Relaxed structures: MoP

Shear strain was applied to MoP between [11-20] and [0001]. The strain is the decrease of the right angle between them, in hundredths of a radian. Only the atoms relaxed in the strained cells.

MoP (P-6m2), relaxed in r2SCAN+D3(BJ)-ATM (our DFT code):
{"group": "P-6m2", "cell": {"a": 3.223, "c": 3.175}, "sites": [["Mo", "1e", "2/3", "1/3", 0], ["P", "1b", 0, 0, 0.5]]}

MoP (P-6m2), +1.2% shear strain between [11-20] and [0001], relaxed in r2SCAN (our DFT code):
{"group": "C2", "cell": {"a": 3.235, "b": 5.603, "c": 3.181, "beta": 90.69}, "sites": [["Mo", "2a", 0, 0, 0], ["P", "2b", 0, 0.3333, 0.5]]}

MoP (P-6m2), +1.2% shear strain between [11-20] and [0001], relaxed in PBEsol (Quantum ESPRESSO):
{"group": "C2", "cell": {"a": 3.205, "b": 5.551, "c": 3.171, "beta": 90.69}, "sites": [["Mo", "2a", 0, 0, 0], ["P", "2b", 0, 0.3333, 0.5]]}

MoP (P-6m2), +1.2% shear strain between [11-20] and [0001], relaxed in LDA (our DFT code):
{"group": "C2", "cell": {"a": 3.191, "b": 5.527, "c": 3.156, "beta": 90.69}, "sites": [["Mo", "2a", 0, 0, 0], ["P", "2b", 0, 0.3333, 0.5]]}

MoP (P-6m2), +1.2% shear strain between [11-20] and [0001], relaxed in r2SCAN+D3(BJ)-ATM (our DFT code):
{"group": "C2", "cell": {"a": 3.223, "b": 5.582, "c": 3.175, "beta": 90.69}, "sites": [["Mo", "2a", 0, 0, 0], ["P", "2b", 0, 0.3333, 0.5]]}

MoP (P-6m2), +1.2% shear strain between [11-20] and [0001], relaxed in HSE06 (our DFT code):
{"group": "C2", "cell": {"a": 3.201, "b": 5.544, "c": 3.173, "beta": 90.69}, "sites": [["Mo", "2a", 0, 0, 0], ["P", "2b", 0, 0.3333, 0.5]]}

MoP (P-6m2), +2.4% shear strain between [11-20] and [0001], relaxed in r2SCAN (our DFT code):
{"group": "C2", "cell": {"a": 3.235, "b": 5.603, "c": 3.181, "beta": 91.38}, "sites": [["Mo", "2a", 0, 0.0001, 0], ["P", "2b", 0, 0.3332, 0.5]]}

MoP (P-6m2), +2.4% shear strain between [11-20] and [0001], relaxed in PBEsol (Quantum ESPRESSO):
{"group": "C2", "cell": {"a": 3.205, "b": 5.551, "c": 3.172, "beta": 91.38}, "sites": [["Mo", "2a", 0, 0.0001, 0], ["P", "2b", 0, 0.3332, 0.5]]}

MoP (P-6m2), +2.4% shear strain between [11-20] and [0001], relaxed in LDA (our DFT code):
{"group": "C2", "cell": {"a": 3.191, "b": 5.527, "c": 3.157, "beta": 91.38}, "sites": [["Mo", "2a", 0, 0.0001, 0], ["P", "2b", 0, 0.3332, 0.5]]}

MoP (P-6m2), +2.4% shear strain between [11-20] and [0001], relaxed in r2SCAN+D3(BJ)-ATM (our DFT code):
{"group": "C2", "cell": {"a": 3.223, "b": 5.582, "c": 3.175, "beta": 91.38}, "sites": [["Mo", "2a", 0, 0.0001, 0], ["P", "2b", 0, 0.3332, 0.5]]}

MoP (P-6m2), +2.4% shear strain between [11-20] and [0001], relaxed in HSE06 (our DFT code):
{"group": "C2", "cell": {"a": 3.201, "b": 5.544, "c": 3.173, "beta": 91.38}, "sites": [["Mo", "2a", 0, 0.0001, 0], ["P", "2b", 0, 0.3332, 0.5]]}

MoP (P-6m2), +3.6% shear strain between [11-20] and [0001], relaxed in r2SCAN (our DFT code):
{"group": "C2", "cell": {"a": 3.236, "b": 5.603, "c": 3.182, "beta": 92.06}, "sites": [["Mo", "2a", 0, 0.0002, 0], ["P", "2b", 0, 0.3331, 0.5]]}

MoP (P-6m2), +3.6% shear strain between [11-20] and [0001], relaxed in PBEsol (Quantum ESPRESSO):
{"group": "C2", "cell": {"a": 3.205, "b": 5.551, "c": 3.172, "beta": 92.06}, "sites": [["Mo", "2a", 0, 0.0003, 0], ["P", "2b", 0, 0.3331, 0.5]]}

MoP (P-6m2), +3.6% shear strain between [11-20] and [0001], relaxed in LDA (our DFT code):
{"group": "C2", "cell": {"a": 3.191, "b": 5.527, "c": 3.157, "beta": 92.06}, "sites": [["Mo", "2a", 0, 0.0002, 0], ["P", "2b", 0, 0.3331, 0.5]]}

MoP (P-6m2), +3.6% shear strain between [11-20] and [0001], relaxed in r2SCAN+D3(BJ)-ATM (our DFT code):
{"group": "C2", "cell": {"a": 3.223, "b": 5.582, "c": 3.176, "beta": 92.06}, "sites": [["Mo", "2a", 0, 0.0002, 0], ["P", "2b", 0, 0.3331, 0.5]]}

MoP (P-6m2), +3.6% shear strain between [11-20] and [0001], relaxed in HSE06 (our DFT code):
{"group": "C2", "cell": {"a": 3.202, "b": 5.544, "c": 3.173, "beta": 92.06}, "sites": [["Mo", "2a", 0, 0.0002, 0], ["P", "2b", 0, 0.3331, 0.5]]}
